Relaxed structures: GaBN2

In GaBN2, every Ga atom was replaced by Al, Sc or In. Each began in the structure of GaBN2, and the atoms and the lattice relaxed within its symmetry.

GaBN2 (P-6m2), unstable to distortion according to a learned potential, relaxed in rev-vdW-DF2 (VASP):
{"group": "P-6m2", "cell": {"a": 2.942, "c": 6.274}, "sites": [["B", "1b", 0, 0, 0.5], ["Ga", "1e", "2/3", "1/3", 0], ["N", "1a", 0, 0, 0], ["N", "1d", "1/3", "2/3", 0.5]]}

GaBN2 (P-6m2), unstable to distortion according to a learned potential, relaxed in LDA (CP2K):
{"group": "P-6m2", "cell": {"a": 2.922, "c": 6.097}, "sites": [["B", "1b", 0, 0, 0.5], ["Ga", "1e", "2/3", "1/3", 0], ["N", "1a", 0, 0, 0], ["N", "1d", "1/3", "2/3", 0.5]]}

AlBN2 (P-6m2), unstable to distortion according to a learned potential, relaxed in r2SCAN+rVV10 (VASP):
{"group": "P-6m2", "cell": {"a": 2.864, "c": 6.347}, "sites": [["Al", "1e", "2/3", "1/3", 0], ["B", "1b", 0, 0, 0.5], ["N", "1a", 0, 0, 0], ["N", "1d", "1/3", "2/3", 0.5]]}

AlBN2 (P-6m2), unstable to distortion according to a learned potential, relaxed in LDA (CP2K):
{"group": "P-6m2", "cell": {"a": 2.836, "c": 6.236}, "sites": [["Al", "1e", "2/3", "1/3", 0], ["B", "1b", 0, 0, 0.5], ["N", "1a", 0, 0, 0], ["N", "1d", "1/3", "2/3", 0.5]]}

InBN2 (P-6m2), unstable to distortion according to a learned potential, relaxed in r2SCAN+rVV10 (VASP):
{"group": "P-6m2", "cell": {"a": 3.288, "c": 4.992}, "sites": [["B", "1b", 0, 0, 0.5], ["In", "1e", "2/3", "1/3", 0], ["N", "1a", 0, 0, 0], ["N", "1d", "1/3", "2/3", 0.5]]}

InBN2 (P-6m2), unstable to distortion according to a learned potential, relaxed in LDA (CP2K):
{"group": "P-6m2", "cell": {"a": 3.28, "c": 4.831}, "sites": [["B", "1b", 0, 0, 0.5], ["In", "1e", "2/3", "1/3", 0], ["N", "1a", 0, 0, 0], ["N", "1d", "1/3", "2/3", 0.5]]}

InBN2 (P-6m2), held on the lattice of GaBN2, relaxed in r2SCAN+rVV10 (VASP):
{"group": "P-6m2", "cell": {"a": 2.931, "c": 6.183}, "sites": [["B", "1b", 0, 0, 0.5], ["In", "1e", "2/3", "1/3", 0], ["N", "1a", 0, 0, 0], ["N", "1d", "1/3", "2/3", 0.5]]}

InBN2 (P-6m2), held on the lattice of GaBN2, relaxed in rev-vdW-DF2 (VASP):
{"group": "P-6m2", "cell": {"a": 2.942, "c": 6.274}, "sites": [["B", "1b", 0, 0, 0.5], ["In", "1e", "2/3", "1/3", 0], ["N", "1a", 0, 0, 0], ["N", "1d", "1/3", "2/3", 0.5]]}

InBN2 (P-6m2), held on the lattice of GaBN2, relaxed in LDA (CP2K):
{"group": "P-6m2", "cell": {"a": 2.922, "c": 6.096}, "sites": [["B", "1b", 0, 0, 0.5], ["In", "1e", "2/3", "1/3", 0], ["N", "1a", 0, 0, 0], ["N", "1d", "1/3", "2/3", 0.5]]}
